Computed properties of NaLiCu2TiSe4 (P-42m)

NaLiCu2TiSe4 was modelled from NaCu3TiSe4 (P-43m) by replacing 33.3% of the Cu by Li in an ordered pattern.

Structure relaxed by PBE in the program VASP. Also run on that structure: the hybrid HSE06 (VASP). Relaxed separately: the machine-learned potential MACE-MPA-0 and r2SCAN (GPAW).

Computing times, on virtual CPUs of a shared server
Method | k-points | One run
PBE (VASP) | 4×4×4 | not given
r2SCAN (GPAW) | 4×4×4 | 4.3 min on 2 CPUs
HSE06 (VASP) | 3×3×3 | not given
MACE-MPA-0 | n/a | under 1 s on 1 CPU
One run is the wall time to compute the 9-atom cell from scratch, at fixed geometry with those k-points, plus any analysis of its bands, orbitals and charges, which differs between methods.

The HSE06 k-mesh misses a band edge, which was reached by a step of 0.35 eV along the PBE bands.

Method | Band gap (eV) | Formation energy (eV/atom) | Volume per atom (Å³) | Harmonic-mean electron mass (m_e)
PBE | 1.26 | −0.876 | 24.14 | n/a
HSE06 | 2.29 | n/a | n/a | n/a
MACE-MPA-0 | n/a | −0.877 | 24.32 | n/a
r2SCAN | 1.47 | −1.000 | 23.62 | 1.361

In PBE the gap is indirect; the valence edge is mainly Cu d and Se p; the conduction edge is mainly Ti d.

At 0 K, PBE finds no imaginary vibration at the zone centre, though MACE-MPA-0 finds almost no stiffness against one strain.

The crystal is tetragonal (P-42m). Its primitive cell in POSCAR format:
NaLiCu2TiSe4
1.0
-5.8273 0 0
0 0 5.8273
0 6.3969 0
Na Ti Li Cu Se
1 1 1 2 4
Direct
0.5 0.5 0.5
0 0 0
0 0 0.5
0 0.5 0
0.5 0 0
0.7628 0.2372 0.2174
0.2372 0.2372 0.7826
0.7628 0.7628 0.7826
0.2372 0.7628 0.2174

Na has 4 Se at 2.82 Å.